Relaxed structures: Ni4AgIn

One point defect at a time was put into Ni4AgIn: Ag vacancy; In vacancy; Ag-on-In antisite. The perfect cell has 24 atoms. Its lattice was held, and the atoms relaxed.

Ni4AgIn (F-43m), not the ground state, relaxed in r2SCAN (doubtful):
{"group": "F-43m", "cell": {"a": 6.785}, "sites": [["Ag", "4a", 0, 0, 0], ["In", "4d", 0.25, 0.25, 0.75], ["Ni", "16e", 0.1251, 0.1251, 0.3749]]}

A neutral Ag vacancy in Ni4AgIn (F-43m), 24-atom cell, not the ground state, relaxed in r2SCAN (doubtful):
{"group": "P-43m", "cell": {"a": 6.785}, "sites": [["Ag", "3c", 0, 0.5, 0.5], ["In", "4e", 0.2354, 0.2354, 0.7646], ["Ni", "4e", 0.3758, 0.3758, 0.3758], ["Ni", "12i", 0.1267, 0.1267, 0.3772]]}

A neutral Ag vacancy in Ni4AgIn (F-43m), 24-atom cell, not the ground state, relaxed in PBEsol (doubtful):
{"group": "P-43m", "cell": {"a": 6.756}, "sites": [["Ag", "3c", 0, 0.5, 0.5], ["In", "4e", 0.2356, 0.2356, 0.7644], ["Ni", "4e", 0.3758, 0.3758, 0.3758], ["Ni", "12i", 0.1268, 0.1268, 0.3773]]}

A neutral In vacancy in Ni4AgIn (F-43m), 24-atom cell, not the ground state, relaxed in r2SCAN (doubtful):
{"group": "P-43m", "cell": {"a": 6.785}, "sites": [["Ag", "4e", 0.2686, 0.2686, 0.7314], ["In", "3d", 0, 0, 0.5], ["Ni", "4e", 0.1242, 0.1242, 0.1242], ["Ni", "12i", 0.1217, 0.3728, 0.3728]]}

A neutral In vacancy in Ni4AgIn (F-43m), 24-atom cell, not the ground state, relaxed in PBEsol (doubtful):
{"group": "P-43m", "cell": {"a": 6.756}, "sites": [["Ag", "4e", 0.2658, 0.2658, 0.7342], ["In", "3d", 0, 0, 0.5], ["Ni", "4e", 0.1244, 0.1244, 0.1244], ["Ni", "12i", 0.1228, 0.3735, 0.3735]]}

A neutral Ag-on-In antisite in Ni4AgIn (F-43m), 24-atom cell, spin-polarized, relaxed in r2SCAN (doubtful):
{"group": "P-43m", "cell": {"a": 6.785}, "sites": [["Ag", "1b", 0.5, 0.5, 0.5], ["Ag", "4e", 0.2546, 0.2546, 0.7454], ["In", "3d", 0, 0, 0.5], ["Ni", "4e", 0.1247, 0.1247, 0.1247], ["Ni", "12i", 0.1238, 0.3743, 0.3743]]}

A neutral Ag-on-In antisite in Ni4AgIn (F-43m), 24-atom cell, spin-polarized, relaxed in PBEsol (doubtful):
{"group": "P-43m", "cell": {"a": 6.756}, "sites": [["Ag", "1b", 0.5, 0.5, 0.5], ["Ag", "4e", 0.2543, 0.2543, 0.7457], ["In", "3d", 0, 0, 0.5], ["Ni", "4e", 0.1248, 0.1248, 0.1248], ["Ni", "12i", 0.124, 0.3745, 0.3745]]}
